Crystal record: HfTiTe4 (P-1)

HfTiTe4 was built from HfTiTe4 (P2/m) by rearranging the Ti and Hf atoms into a pattern of space group P-1.

Method
Structure relaxed by r2SCAN+D3(BJ) in our DFT code. Also run on that structure: the hybrid HSE06+D3(BJ) (our DFT code). Relaxed separately: rVV10 (our DFT code).

Computing times, on virtual CPUs of a shared AMD EPYC server
Method | k-points | One run
r2SCAN+D3(BJ) (our DFT code) | 4×4×4 | 2.5 min on 8 CPUs
r2SCAN+D3(BJ) (VASP) | 4×4×4 | not given
rVV10 (our DFT code) | 4×4×4 | 5 min on 4 CPUs
OFR2 (VASP) | 4×4×4 | not given
r2SCAN (our DFT code) | 4×4×4 | 2.1 min on 6 CPUs
HSE06+D3(BJ) (our DFT code) | 4×4×4 | 4 min on 16 CPUs
One run is the wall time to compute the 24-atom cell from scratch, at fixed geometry with those k-points, plus any analysis of its bands, orbitals and charges, which differs between methods.

HSE06+D3(BJ) tends to make a metal's bands too wide and its moments too large, so a GGA is often nearer to measurement. The density of states is a broadened average over interpolated bands, and can be 20% or more from the value at the Fermi level itself. The k-mesh alone can make changes of about 3% in the density of states, so its trend here is hardly resolved.

Properties
Formation energy (eV/atom): r2SCAN+D3(BJ) gives −0.895, rVV10 gives −0.695
Volume per atom (Å³): r2SCAN+D3(BJ) gives 28.95, rVV10 gives 29.70
Bulk modulus (GPa): rVV10 gives 31
Density of states within 0.4 eV of E_F (states/eV per atom): r2SCAN+D3(BJ) gives 0.38, HSE06+D3(BJ) gives 0.25, rVV10 gives 0.48

It has no band gap in r2SCAN+D3(BJ), and the states at the Fermi level are mainly Ti d and Te p. It has none in HSE06+D3(BJ) either.

Stability
At 0 K, rVV10 finds no imaginary vibration at the zone centre.

Structure
data_HfTiTe4
_symmetry_space_group_name_H-M 'P-1'
_symmetry_Int_Tables_number 2
_cell_length_a 9.463
_cell_length_b 9.467
_cell_length_c 10.222
_cell_angle_alpha 117.33
_cell_angle_beta 117.3
_cell_angle_gamma 90.44
loop_
_atom_site_label
_atom_site_fract_x
_atom_site_fract_y
_atom_site_fract_z
Ti1 0.4385 0.6885 0.1268
Ti2 0.3168 0.0618 0.3769
Hf1 0.9367 0.1867 0.1233
Hf2 0.1917 0.4371 0.6267
Te1 0.3543 0.7705 0.3743
Te2 0.5957 0.0178 0.869
Te3 0.8468 0.264 0.3765
Te4 0.8953 0.4835 0.1188
Te5 0.2814 0.3538 0.3736
Te6 0.4694 0.3916 0.1169
Te7 0.2321 0.138 0.6242
Te8 0.0193 0.1075 0.8665